Relaxed structures: Rb2PtBr2I4

In Rb2PtBr2I4, one Br atom in 8 was replaced by S, Cl or Se. All runs used one cell of 36 atoms, in which the atoms and the lattice relaxed.

Rb2PtBr2I4 (I4/mmm), relaxed in r2SCAN:
{"group": "I4/mmm", "cell": {"a": 7.938, "c": 10.935}, "sites": [["Br", "4e", 0, 0, 0.2286], ["I", "8h", 0.2396, 0.2396, 0], ["Pt", "2a", 0, 0, 0], ["Rb", "4d", 0, 0.5, 0.25]]}

Rb2PtBr2I4 (I4/mmm), relaxed in PBEsol:
{"group": "I4/mmm", "cell": {"a": 7.774, "c": 10.786}, "sites": [["Br", "4e", 0, 0, 0.2302], ["I", "8h", 0.2425, 0.2425, 0], ["Pt", "2a", 0, 0, 0], ["Rb", "4d", 0, 0.5, 0.25]]}

Rb2PtBr2I4 (I4/mmm), relaxed in r2SCAN+D3(BJ):
{"group": "I4/mmm", "cell": {"a": 7.84, "c": 10.736}, "sites": [["Br", "4e", 0, 0, 0.2325], ["I", "8h", 0.2421, 0.2421, 0], ["Pt", "2a", 0, 0, 0], ["Rb", "4d", 0, 0.5, 0.25]]}

S substituting for Br in Rb2PtBr2I4 (I4/mmm), 1 in 8, spin-polarized, relaxed in r2SCAN:
{"group": "I4mm", "cell": {"a": 11.229, "c": 21.727}, "sites": [["Br", "2a", 0, 0, 0.1145], ["Br", "2a", 0, 0, 0.3861], ["Br", "2a", 0, 0, 0.6161], ["Br", "4b", 0, 0.5, 0.1356], ["Br", "4b", 0, 0.5, 0.3656], ["I", "8d", 0, 0.2395, 0.9957], ["I", "8d", 0, 0.2395, 0.5013], ["I", "8d", 0, 0.2602, 0.7514], ["I", "8d", 0, 0.2605, 0.2501], ["Pt", "2a", 0, 0, 0.5012], ["Pt", "2a", 0, 0, 0.9959], ["Pt", "4b", 0, 0.5, 0.2507], ["Rb", "8c", 0.247, 0.247, 0.1249], ["Rb", "8c", 0.2472, 0.2472, 0.3745], ["S", "2a", 0, 0, 0.8905]]}

S substituting for Br in Rb2PtBr2I4 (I4/mmm), 1 in 8, spin-polarized, relaxed in PBEsol:
{"group": "I4mm", "cell": {"a": 11.0, "c": 21.366}, "sites": [["Br", "2a", 0, 0, 0.1151], ["Br", "2a", 0, 0, 0.3851], ["Br", "2a", 0, 0, 0.6175], ["Br", "4b", 0, 0.5, 0.1346], ["Br", "4b", 0, 0.5, 0.3669], ["I", "8d", 0, 0.2423, 0.9952], ["I", "8d", 0, 0.2424, 0.5015], ["I", "8d", 0, 0.2573, 0.7519], ["I", "8d", 0, 0.2577, 0.25], ["Pt", "2a", 0, 0, 0.5014], ["Pt", "2a", 0, 0, 0.9957], ["Pt", "4b", 0, 0.5, 0.2509], ["Rb", "8c", 0.2473, 0.2473, 0.1248], ["Rb", "8c", 0.2478, 0.2478, 0.3746], ["S", "2a", 0, 0, 0.8886]]}

S substituting for Br in Rb2PtBr2I4 (I4/mmm), 1 in 8, spin-polarized, relaxed in r2SCAN+D3(BJ):
{"group": "I4mm", "cell": {"a": 11.097, "c": 21.286}, "sites": [["Br", "2a", 0, 0, 0.1163], ["Br", "2a", 0, 0, 0.384], ["Br", "2a", 0, 0, 0.6184], ["Br", "4b", 0, 0.5, 0.1334], ["Br", "4b", 0, 0.5, 0.3678], ["I", "8d", 0, 0.2418, 0.9955], ["I", "8d", 0, 0.2419, 0.5014], ["I", "8d", 0, 0.2577, 0.7517], ["I", "8d", 0, 0.2582, 0.25], ["Pt", "2a", 0, 0, 0.5013], ["Pt", "2a", 0, 0, 0.9954], ["Pt", "4b", 0, 0.5, 0.2508], ["Rb", "8c", 0.2471, 0.2471, 0.3746], ["Rb", "8c", 0.2472, 0.2472, 0.1249], ["S", "2a", 0, 0, 0.8877]]}

Cl substituting for Br in Rb2PtBr2I4 (I4/mmm), 1 in 8, relaxed in r2SCAN:
{"group": "I4mm", "cell": {"a": 11.219, "c": 21.812}, "sites": [["Br", "2a", 0, 0, 0.1131], ["Br", "2a", 0, 0, 0.3854], ["Br", "2a", 0, 0, 0.6146], ["Br", "4b", 0, 0.5, 0.1356], ["Br", "4b", 0, 0.5, 0.3647], ["Cl", "2a", 0, 0, 0.8907], ["I", "8d", 0, 0.2397, 0.9989], ["I", "8d", 0, 0.2397, 0.5], ["I", "8d", 0, 0.2602, 0.7503], ["I", "8d", 0, 0.2603, 0.2501], ["Pt", "2a", 0, 0, 0.5], ["Pt", "2a", 0, 0, 0.999], ["Pt", "4b", 0, 0.5, 0.2502], ["Rb", "8c", 0.2491, 0.2491, 0.875], ["Rb", "8c", 0.25, 0.25, 0.1248]]}

Cl substituting for Br in Rb2PtBr2I4 (I4/mmm), 1 in 8, relaxed in PBEsol:
{"group": "I4mm", "cell": {"a": 10.991, "c": 21.528}, "sites": [["Br", "2a", 0, 0, 0.114], ["Br", "2a", 0, 0, 0.3846], ["Br", "2a", 0, 0, 0.6153], ["Br", "4b", 0, 0.5, 0.1348], ["Br", "4b", 0, 0.5, 0.3654], ["Cl", "2a", 0, 0, 0.8902], ["I", "8d", 0, 0.2425, 0.9991], ["I", "8d", 0, 0.2425, 0.4999], ["I", "8d", 0, 0.2574, 0.7501], ["I", "8d", 0, 0.2575, 0.2501], ["Pt", "2a", 0, 0, 0.4999], ["Pt", "2a", 0, 0, 0.9991], ["Pt", "4b", 0, 0.5, 0.2501], ["Rb", "8c", 0.249, 0.249, 0.875], ["Rb", "8c", 0.25, 0.25, 0.6248]]}

Cl substituting for Br in Rb2PtBr2I4 (I4/mmm), 1 in 8, relaxed in r2SCAN+D3(BJ):
{"group": "I4mm", "cell": {"a": 11.083, "c": 21.408}, "sites": [["Br", "2a", 0, 0, 0.1149], ["Br", "2a", 0, 0, 0.3835], ["Br", "2a", 0, 0, 0.6166], ["Br", "4b", 0, 0.5, 0.1336], ["Br", "4b", 0, 0.5, 0.3667], ["Cl", "2a", 0, 0, 0.8886], ["I", "8d", 0, 0.2421, 0.9988], ["I", "8d", 0, 0.2421, 0.5], ["I", "8d", 0, 0.2577, 0.7504], ["I", "8d", 0, 0.2579, 0.2501], ["Pt", "2a", 0, 0, 0.5], ["Pt", "2a", 0, 0, 0.9988], ["Pt", "4b", 0, 0.5, 0.2502], ["Rb", "8c", 0.2492, 0.2492, 0.8749], ["Rb", "8c", 0.25, 0.25, 0.1248]]}

Se substituting for Br in Rb2PtBr2I4 (I4/mmm), 1 in 8, spin-polarized, relaxed in r2SCAN:
{"group": "I4mm", "cell": {"a": 11.249, "c": 21.673}, "sites": [["Br", "2a", 0, 0, 0.1149], ["Br", "2a", 0, 0, 0.3863], ["Br", "2a", 0, 0, 0.6169], ["Br", "4b", 0, 0.5, 0.1356], ["Br", "4b", 0, 0.5, 0.3662], ["I", "8d", 0, 0.2388, 0.995], ["I", "8d", 0, 0.2392, 0.5019], ["I", "8d", 0, 0.2604, 0.7521], ["I", "8d", 0, 0.2609, 0.2502], ["Pt", "2a", 0, 0, 0.5018], ["Pt", "2a", 0, 0, 0.9955], ["Pt", "4b", 0, 0.5, 0.251], ["Rb", "8c", 0.2453, 0.2453, 0.3748], ["Rb", "8c", 0.2463, 0.2463, 0.125], ["Se", "2a", 0, 0, 0.8831]]}

Se substituting for Br in Rb2PtBr2I4 (I4/mmm), 1 in 8, spin-polarized, relaxed in PBEsol:
{"group": "I4mm", "cell": {"a": 11.031, "c": 21.239}, "sites": [["Br", "2a", 0, 0, 0.1143], ["Br", "2a", 0, 0, 0.3853], ["Br", "2a", 0, 0, 0.619], ["Br", "4b", 0, 0.5, 0.1346], ["Br", "4b", 0, 0.5, 0.3683], ["I", "8d", 0, 0.2412, 0.9931], ["I", "8d", 0, 0.2417, 0.5025], ["I", "8d", 0, 0.2576, 0.7538], ["I", "8d", 0, 0.2584, 0.2502], ["Pt", "2a", 0, 0, 0.5023], ["Pt", "2a", 0, 0, 0.9937], ["Pt", "4b", 0, 0.5, 0.2516], ["Rb", "8c", 0.2448, 0.2448, 0.3749], ["Rb", "8c", 0.2464, 0.2464, 0.1249], ["Se", "2a", 0, 0, 0.8788]]}

Se substituting for Br in Rb2PtBr2I4 (I4/mmm), 1 in 8, spin-polarized, relaxed in r2SCAN+D3(BJ):
{"group": "I4mm", "cell": {"a": 11.119, "c": 21.225}, "sites": [["Br", "2a", 0, 0, 0.1168], ["Br", "2a", 0, 0, 0.3841], ["Br", "2a", 0, 0, 0.6192], ["Br", "4b", 0, 0.5, 0.1334], ["Br", "4b", 0, 0.5, 0.3684], ["I", "8d", 0, 0.241, 0.9949], ["I", "8d", 0, 0.2414, 0.5021], ["I", "8d", 0, 0.258, 0.7525], ["I", "8d", 0, 0.2586, 0.2501], ["Pt", "2a", 0, 0, 0.5019], ["Pt", "2a", 0, 0, 0.9951], ["Pt", "4b", 0, 0.5, 0.251], ["Rb", "8c", 0.2451, 0.2451, 0.3749], ["Rb", "8c", 0.2466, 0.2466, 0.1249], ["Se", "2a", 0, 0, 0.8802]]}
